Relaxed structures: W4S7Te

One point defect at a time was put into W4S7Te: S vacancy (site 3 of 7); S vacancy (site 7 of 7); W vacancy (site 3 of 4). The perfect cell has 36 atoms. Its lattice was held, and the atoms relaxed.

A neutral S vacancy (site 3 of 7) in W4S7Te (P3m1), 36-atom cell, relaxed in PBE+D3(BJ) (GPAW):
{"group": "P31m", "cell": {"a": 5.528, "c": 24.65}, "sites": [["S", "1a", 0, 0, 0.3144], ["S", "1a", 0, 0, 0.802], ["S", "2b", "1/3", "2/3", 0.314], ["S", "2b", "1/3", "2/3", 0.4402], ["S", "2b", "1/3", "2/3", 0.802], ["S", "3c", 0, 0.3329, 0.5576], ["S", "3c", 0, 0.3331, 0.195], ["S", "3c", 0, 0.3334, 0.6844], ["S", "3c", 0, 0.3334, 0.0682], ["Te", "1a", 0, 0, 0.9445], ["Te", "2b", "1/3", "2/3", 0.9445], ["W", "1a", 0, 0, 0.1316], ["W", "1a", 0, 0, 0.621], ["W", "2b", "1/3", "2/3", 0.1316], ["W", "2b", "1/3", "2/3", 0.6209], ["W", "3c", 0, 0.329, 0.3771], ["W", "3c", 0, 0.3333, 0.8644]]}

A neutral S vacancy (site 7 of 7) in W4S7Te (P3m1), 36-atom cell, relaxed in PBE+D3(BJ) (GPAW):
{"group": "P31m", "cell": {"a": 5.528, "c": 24.65}, "sites": [["S", "1a", 0, 0, 0.068], ["S", "1a", 0, 0, 0.1948], ["S", "1a", 0, 0, 0.5595], ["S", "2b", "1/3", "2/3", 0.068], ["S", "2b", "1/3", "2/3", 0.1948], ["S", "2b", "1/3", "2/3", 0.5591], ["S", "2b", "1/3", "2/3", 0.6852], ["S", "3c", 0, 0.6666, 0.3132], ["S", "3c", 0, 0.6669, 0.4399], ["S", "3c", 0, 0.6671, 0.8017], ["Te", "3c", 0, 0.6666, 0.9442], ["W", "1a", 0, 0, 0.3765], ["W", "1a", 0, 0, 0.8641], ["W", "2b", "1/3", "2/3", 0.3765], ["W", "2b", "1/3", "2/3", 0.864], ["W", "3c", 0, 0.6667, 0.1314], ["W", "3c", 0, 0.6711, 0.6222]]}

A neutral W vacancy (site 3 of 4) in W4S7Te (P3m1), 36-atom cell, relaxed in PBE+D3(BJ) (GPAW):
35
Lattice="0 5.5279 0 -4.7873 -2.764 0 0 0 24.6502" pbc="T T T"
S -3.197 -1.843 1.677
S -1.601 0.921 1.677
S -0.006 3.685 1.677
W -1.601 -0.921 3.24
W -3.197 1.843 3.24
W -0.006 1.843 3.24
S -3.197 -1.842 4.803
S -1.601 0.921 4.803
S -0.006 3.685 4.803
S -1.601 -0.921 7.733
S -3.197 1.843 7.732
S -0.006 1.843 7.734
W -3.197 -1.843 9.295
W -1.602 0.921 9.295
W -0.006 3.686 9.295
S -1.601 -0.921 10.862
S -3.197 1.843 10.855
S -0.006 1.843 10.861
S -4.719 0.96 13.81
S -1.671 0.966 13.81
S -3.201 3.603 13.81
W -1.601 -0.921 15.016
W -3.197 1.843 15.63
S -3.12 -1.801 16.837
S -1.604 0.834 16.837
S -0.08 3.732 16.837
S -0.006 1.843 19.748
S -1.601 -0.921 19.756
S -3.197 1.843 19.752
W -3.198 -1.842 21.288
W -1.601 0.922 21.288
W -0.005 3.685 21.288
Te -1.601 -0.921 23.264
Te -3.197 1.843 23.264
Te -0.006 1.843 23.265
